Relaxed structures: GeSc2SeTe3

A uniaxial stress strained GeSc2SeTe3 along [001]. Positive strain is tensile. Indices refer to the conventional cell of the ordered crystal (Imm2). The atoms and the rest of the lattice relaxed, so that the only stress is the imposed one.

GeSc2SeTe3 (Imm2), -0.75% uniaxial strain along [001], relaxed in PBEsol (Quantum ESPRESSO):
{"group": "Imm2", "cell": {"a": 5.715, "b": 5.807, "c": 11.139}, "sites": [["Ge", "2a", 0, 0, 0.0212], ["Sc", "2a", 0, 0, 0.4897], ["Sc", "2b", 0, 0.5, 0.7467], ["Se", "2a", 0, 0, 0.2539], ["Te", "2a", 0, 0, 0.7457], ["Te", "2b", 0, 0.5, 0.0045], ["Te", "2b", 0, 0.5, 0.4883]]}

GeSc2SeTe3 (Imm2), +0.75% uniaxial strain along [001], relaxed in PBEsol (Quantum ESPRESSO):
{"group": "Imm2", "cell": {"a": 5.705, "b": 5.797, "c": 11.308}, "sites": [["Ge", "2a", 0, 0, 0.0258], ["Sc", "2a", 0, 0, 0.49], ["Sc", "2b", 0, 0.5, 0.7457], ["Se", "2a", 0, 0, 0.2542], ["Te", "2a", 0, 0, 0.7436], ["Te", "2b", 0, 0.5, 0.0008], ["Te", "2b", 0, 0.5, 0.4899]]}

GeSc2SeTe3 (Imm2), +1.5% uniaxial strain along [001], relaxed in PBEsol (Quantum ESPRESSO):
{"group": "Imm2", "cell": {"a": 5.701, "b": 5.793, "c": 11.392}, "sites": [["Ge", "2a", 0, 0, 0.0284], ["Sc", "2a", 0, 0, 0.4904], ["Sc", "2b", 0, 0.5, 0.7452], ["Se", "2a", 0, 0, 0.2543], ["Te", "2a", 0, 0, 0.7423], ["Te", "2b", 0, 0.5, 0.4906], ["Te", "2b", 0, 0.5, 0.9989]]}

GeSc2SeTe3 (Imm2), +1.5% uniaxial strain along [001], other dimensions held, relaxed in PBEsol (Quantum ESPRESSO):
{"group": "Imm2", "cell": {"a": 5.71, "b": 5.802, "c": 11.392}, "sites": [["Ge", "2a", 0, 0, 0.0281], ["Sc", "2a", 0, 0, 0.4903], ["Sc", "2b", 0, 0.5, 0.7453], ["Se", "2a", 0, 0, 0.2542], ["Te", "2a", 0, 0, 0.7422], ["Te", "2b", 0, 0.5, 0.4908], ["Te", "2b", 0, 0.5, 0.999]]}
